Relaxed structures: IrCoZnGa

In IrCoZnGa, every Ir atom was replaced by Cu, Ag or Pt. Each began in the structure of IrCoZnGa, and the atoms and the lattice relaxed within its symmetry.

IrCoZnGa (F-43m), relaxed in r2SCAN (our DFT code):
{"group": "F-43m", "cell": {"a": 5.875}, "sites": [["Co", "4a", 0, 0, 0], ["Ga", "4d", 0.25, 0.25, 0.75], ["Ir", "4b", 0, 0, 0.5], ["Zn", "4c", 0.25, 0.25, 0.25]]}

IrCoZnGa (F-43m), relaxed in AM05 (VASP):
{"group": "F-43m", "cell": {"a": 5.854}, "sites": [["Co", "4a", 0, 0, 0], ["Ga", "4d", 0.25, 0.25, 0.75], ["Ir", "4b", 0, 0, 0.5], ["Zn", "4c", 0.25, 0.25, 0.25]]}

IrCoZnGa (F-43m), relaxed in MS-PBEl (VASP):
{"group": "F-43m", "cell": {"a": 5.875}, "sites": [["Co", "4a", 0, 0, 0], ["Ga", "4d", 0.25, 0.25, 0.75], ["Ir", "4b", 0, 0, 0.5], ["Zn", "4c", 0.25, 0.25, 0.25]]}

IrCoZnGa (F-43m), relaxed in HSE03 (our DFT code):
{"group": "F-43m", "cell": {"a": 5.887}, "sites": [["Co", "4a", 0, 0, 0], ["Ga", "4d", 0.25, 0.25, 0.75], ["Ir", "4b", 0, 0, 0.5], ["Zn", "4c", 0.25, 0.25, 0.25]]}

IrCoZnGa (F-43m), relaxed in HSE06 (our DFT code):
{"group": "F-43m", "cell": {"a": 5.881}, "sites": [["Co", "4a", 0, 0, 0], ["Ga", "4d", 0.25, 0.25, 0.75], ["Ir", "4b", 0, 0, 0.5], ["Zn", "4c", 0.25, 0.25, 0.25]]}

CuCoZnGa (F-43m), spin-polarized, relaxed in PBEsol (our DFT code):
{"group": "F-43m", "cell": {"a": 5.762}, "sites": [["Co", "4a", 0, 0, 0], ["Cu", "4b", 0, 0, 0.5], ["Ga", "4d", 0.25, 0.25, 0.75], ["Zn", "4c", 0.25, 0.25, 0.25]]}

CuCoZnGa (F-43m), spin-polarized, relaxed in AM05 (VASP):
{"group": "F-43m", "cell": {"a": 5.761}, "sites": [["Co", "4a", 0, 0, 0], ["Cu", "4b", 0, 0, 0.5], ["Ga", "4d", 0.25, 0.25, 0.75], ["Zn", "4c", 0.25, 0.25, 0.25]]}

CuCoZnGa (F-43m), spin-polarized, relaxed in MS-PBEl (VASP):
{"group": "F-43m", "cell": {"a": 5.846}, "sites": [["Co", "4a", 0, 0, 0], ["Cu", "4b", 0, 0, 0.5], ["Ga", "4d", 0.25, 0.25, 0.75], ["Zn", "4c", 0.25, 0.25, 0.25]]}

CuCoZnGa (F-43m), spin-polarized, relaxed in HSE03 (our DFT code):
{"group": "F-43m", "cell": {"a": 5.948}, "sites": [["Co", "4a", 0, 0, 0], ["Cu", "4b", 0, 0, 0.5], ["Ga", "4d", 0.25, 0.25, 0.75], ["Zn", "4c", 0.25, 0.25, 0.25]]}

CuCoZnGa (F-43m), spin-polarized, relaxed in HSE06 (our DFT code):
{"group": "F-43m", "cell": {"a": 5.943}, "sites": [["Co", "4a", 0, 0, 0], ["Cu", "4b", 0, 0, 0.5], ["Ga", "4d", 0.25, 0.25, 0.75], ["Zn", "4c", 0.25, 0.25, 0.25]]}

AgCoZnGa (F-43m), spin-polarized, relaxed in PBEsol (our DFT code):
{"group": "F-43m", "cell": {"a": 5.992}, "sites": [["Ag", "4b", 0, 0, 0.5], ["Co", "4a", 0, 0, 0], ["Ga", "4d", 0.25, 0.25, 0.75], ["Zn", "4c", 0.25, 0.25, 0.25]]}

AgCoZnGa (F-43m), spin-polarized, relaxed in AM05 (VASP):
{"group": "F-43m", "cell": {"a": 5.988}, "sites": [["Ag", "4b", 0, 0, 0.5], ["Co", "4a", 0, 0, 0], ["Ga", "4d", 0.25, 0.25, 0.75], ["Zn", "4c", 0.25, 0.25, 0.25]]}

AgCoZnGa (F-43m), spin-polarized, relaxed in MS-PBEl (VASP):
{"group": "F-43m", "cell": {"a": 6.091}, "sites": [["Ag", "4b", 0, 0, 0.5], ["Co", "4a", 0, 0, 0], ["Ga", "4d", 0.25, 0.25, 0.75], ["Zn", "4c", 0.25, 0.25, 0.25]]}

AgCoZnGa (F-43m), spin-polarized, relaxed in HSE03 (our DFT code):
{"group": "F-43m", "cell": {"a": 6.19}, "sites": [["Ag", "4b", 0, 0, 0.5], ["Co", "4a", 0, 0, 0], ["Ga", "4d", 0.25, 0.25, 0.75], ["Zn", "4c", 0.25, 0.25, 0.25]]}

AgCoZnGa (F-43m), spin-polarized, relaxed in HSE06 (our DFT code):
{"group": "F-43m", "cell": {"a": 6.183}, "sites": [["Ag", "4b", 0, 0, 0.5], ["Co", "4a", 0, 0, 0], ["Ga", "4d", 0.25, 0.25, 0.75], ["Zn", "4c", 0.25, 0.25, 0.25]]}

PtCoZnGa (F-43m), spin-polarized, not the ground state, relaxed in PBEsol (our DFT code):
{"group": "F-43m", "cell": {"a": 5.91}, "sites": [["Co", "4a", 0, 0, 0], ["Ga", "4d", 0.25, 0.25, 0.75], ["Pt", "4b", 0, 0, 0.5], ["Zn", "4c", 0.25, 0.25, 0.25]]}

PtCoZnGa (F-43m), spin-polarized, not the ground state, relaxed in AM05 (VASP):
{"group": "F-43m", "cell": {"a": 5.902}, "sites": [["Co", "4a", 0, 0, 0], ["Ga", "4d", 0.25, 0.25, 0.75], ["Pt", "4b", 0, 0, 0.5], ["Zn", "4c", 0.25, 0.25, 0.25]]}

PtCoZnGa (F-43m), spin-polarized, not the ground state, relaxed in MS-PBEl (VASP):
{"group": "F-43m", "cell": {"a": 5.977}, "sites": [["Co", "4a", 0, 0, 0], ["Ga", "4d", 0.25, 0.25, 0.75], ["Pt", "4b", 0, 0, 0.5], ["Zn", "4c", 0.25, 0.25, 0.25]]}

PtCoZnGa (F-43m), spin-polarized, not the ground state, relaxed in HSE03 (our DFT code):
{"group": "F-43m", "cell": {"a": 6.058}, "sites": [["Co", "4a", 0, 0, 0], ["Ga", "4d", 0.25, 0.25, 0.75], ["Pt", "4b", 0, 0, 0.5], ["Zn", "4c", 0.25, 0.25, 0.25]]}

PtCoZnGa (F-43m), spin-polarized, not the ground state, relaxed in HSE06 (our DFT code):
{"group": "F-43m", "cell": {"a": 6.054}, "sites": [["Co", "4a", 0, 0, 0], ["Ga", "4d", 0.25, 0.25, 0.75], ["Pt", "4b", 0, 0, 0.5], ["Zn", "4c", 0.25, 0.25, 0.25]]}

AgCoZnGa (F-43m), held on the lattice of IrCoZnGa, spin-polarized, relaxed in r2SCAN (our DFT code):
{"group": "F-43m", "cell": {"a": 5.875}, "sites": [["Ag", "4b", 0, 0, 0.5], ["Co", "4a", 0, 0, 0], ["Ga", "4d", 0.25, 0.25, 0.75], ["Zn", "4c", 0.25, 0.25, 0.25]]}

AgCoZnGa (F-43m), held on the lattice of IrCoZnGa, spin-polarized, relaxed in PBEsol (our DFT code):
{"group": "F-43m", "cell": {"a": 5.858}, "sites": [["Ag", "4b", 0, 0, 0.5], ["Co", "4a", 0, 0, 0], ["Ga", "4d", 0.25, 0.25, 0.75], ["Zn", "4c", 0.25, 0.25, 0.25]]}

AgCoZnGa (F-43m), held on the lattice of IrCoZnGa, spin-polarized, relaxed in AM05 (VASP):
{"group": "F-43m", "cell": {"a": 5.854}, "sites": [["Ag", "4b", 0, 0, 0.5], ["Co", "4a", 0, 0, 0], ["Ga", "4d", 0.25, 0.25, 0.75], ["Zn", "4c", 0.25, 0.25, 0.25]]}

AgCoZnGa (F-43m), held on the lattice of IrCoZnGa, spin-polarized, relaxed in MS-PBEl (VASP):
{"group": "F-43m", "cell": {"a": 5.875}, "sites": [["Ag", "4b", 0, 0, 0.5], ["Co", "4a", 0, 0, 0], ["Ga", "4d", 0.25, 0.25, 0.75], ["Zn", "4c", 0.25, 0.25, 0.25]]}

AgCoZnGa (F-43m), held on the lattice of IrCoZnGa, spin-polarized, relaxed in HSE03 (our DFT code):
{"group": "F-43m", "cell": {"a": 5.887}, "sites": [["Ag", "4b", 0, 0, 0.5], ["Co", "4a", 0, 0, 0], ["Ga", "4d", 0.25, 0.25, 0.75], ["Zn", "4c", 0.25, 0.25, 0.25]]}

AgCoZnGa (F-43m), held on the lattice of IrCoZnGa, spin-polarized, relaxed in HSE06 (our DFT code):
{"group": "F-43m", "cell": {"a": 5.881}, "sites": [["Ag", "4b", 0, 0, 0.5], ["Co", "4a", 0, 0, 0], ["Ga", "4d", 0.25, 0.25, 0.75], ["Zn", "4c", 0.25, 0.25, 0.25]]}
